Relaxed structures: InHF2

One point defect at a time was put into InHF2: H vacancy; F vacancy; H interstitial. The perfect cell has 32 atoms. Its lattice was held, and the atoms relaxed.

A neutral H vacancy in InHF2 (P4/mmm), 32-atom cell, relaxed in PBE (Quantum ESPRESSO):
{"group": "I4/mmm", "cell": {"a": 8.508, "c": 14.836}, "sites": [["F", "16n", 0, 0.2413, 0.111], ["F", "16n", 0, 0.2498, 0.3708], ["H", "2b", 0, 0, 0.5], ["H", "4c", 0, 0.5, 0], ["H", "4d", 0, 0.5, 0.25], ["H", "4e", 0, 0, 0.2569], ["In", "4e", 0, 0, 0.1388], ["In", "4e", 0, 0, 0.3796], ["In", "8g", 0, 0.5, 0.1238]]}

A neutral F vacancy in InHF2 (P4/mmm), 32-atom cell, relaxed in PBE (Quantum ESPRESSO):
{"group": "Immm", "cell": {"a": 8.508, "b": 8.508, "c": 14.836}, "sites": [["F", "2a", 0, 0, 0], ["F", "2c", 0, 0, 0.5], ["F", "2d", 0, 0.5, 0], ["F", "4i", 0, 0, 0.2736], ["F", "4j", 0, 0.5, 0.251], ["F", "8k", 0.25, 0.25, 0.25], ["F", "8n", 0.2495, 0.2428, 0], ["H", "8l", 0, 0.2412, 0.1256], ["H", "8l", 0, 0.2854, 0.38], ["In", "4g", 0, 0.2495, 0], ["In", "4h", 0, 0.2441, 0.5], ["In", "8l", 0, 0.2493, 0.2498]]}

A neutral H interstitial in InHF2 (P4/mmm), 32-atom cell, spin-polarized, relaxed in PBE (Quantum ESPRESSO):
{"group": "I4/mmm", "cell": {"a": 8.508, "c": 14.836}, "sites": [["F", "16n", 0, 0.249, 0.3761], ["F", "16n", 0, 0.2521, 0.127], ["H", "2a", 0, 0, 0], ["H", "8f", 0.25, 0.25, 0.25], ["H", "8h", 0.2479, 0.2479, 0], ["In", "16m", 0.2498, 0.2498, 0.3749]]}
